Relaxed structures: Ga4SeS3

Hydrostatic pressure was applied to Ga4SeS3. The atoms and the lattice relaxed at each pressure.

Ga4SeS3 (P3m1), at 1 GPa, relaxed in PBE+D3(BJ) (Quantum ESPRESSO):
{"group": "P3m1", "cell": {"a": 3.612, "c": 15.248}, "sites": [["Ga", "1b", "1/3", "2/3", 0.1727], ["Ga", "1b", "1/3", "2/3", 0.3325], ["Ga", "1c", "2/3", "1/3", 0.665], ["Ga", "1c", "2/3", "1/3", 0.8245], ["S", "1b", "1/3", "2/3", 0.5946], ["S", "1c", "2/3", "1/3", 0.1022], ["S", "1c", "2/3", "1/3", 0.4025], ["Se", "1b", "1/3", "2/3", 0.906]]}

Ga4SeS3 (P3m1), at 2 GPa, relaxed in PBE+D3(BJ) (Quantum ESPRESSO):
{"group": "P3m1", "cell": {"a": 3.594, "c": 15.061}, "sites": [["Ga", "1b", "1/3", "2/3", 0.172], ["Ga", "1b", "1/3", "2/3", 0.3332], ["Ga", "1c", "2/3", "1/3", 0.6643], ["Ga", "1c", "2/3", "1/3", 0.8251], ["S", "1b", "1/3", "2/3", 0.5929], ["S", "1c", "2/3", "1/3", 0.1004], ["S", "1c", "2/3", "1/3", 0.4043], ["Se", "1b", "1/3", "2/3", 0.9079]]}

Ga4SeS3 (P3m1), at 4 GPa, relaxed in PBE+D3(BJ) (Quantum ESPRESSO):
{"group": "P3m1", "cell": {"a": 3.559, "c": 14.795}, "sites": [["Ga", "1b", "1/3", "2/3", 0.1712], ["Ga", "1b", "1/3", "2/3", 0.334], ["Ga", "1c", "2/3", "1/3", 0.6634], ["Ga", "1c", "2/3", "1/3", 0.8258], ["S", "1b", "1/3", "2/3", 0.5903], ["S", "1c", "2/3", "1/3", 0.0979], ["S", "1c", "2/3", "1/3", 0.4068], ["Se", "1b", "1/3", "2/3", 0.9105]]}
